Relaxed structures: La2O3

Hydrostatic pressure was applied to La2O3. The atoms and the lattice relaxed at each pressure.

La2O3 (P-3m1), at 3 GPa, relaxed in PBEsol (VASP):
{"group": "P-3m1", "cell": {"a": 3.889, "c": 5.939}, "sites": [["La", "2d", "1/3", "2/3", 0.2433], ["O", "1a", 0, 0, 0], ["O", "2d", "1/3", "2/3", 0.6474]]}

La2O3 (P-3m1), at 6 GPa, relaxed in PBEsol (VASP):
{"group": "P-3m1", "cell": {"a": 3.875, "c": 5.846}, "sites": [["La", "2d", "1/3", "2/3", 0.2414], ["O", "1a", 0, 0, 0], ["O", "2d", "1/3", "2/3", 0.6488]]}

La2O3 (P-3m1), at 9 GPa, relaxed in PBEsol (VASP):
{"group": "P-3m1", "cell": {"a": 3.864, "c": 5.757}, "sites": [["La", "2d", "1/3", "2/3", 0.2395], ["O", "1a", 0, 0, 0], ["O", "2d", "1/3", "2/3", 0.6503]]}
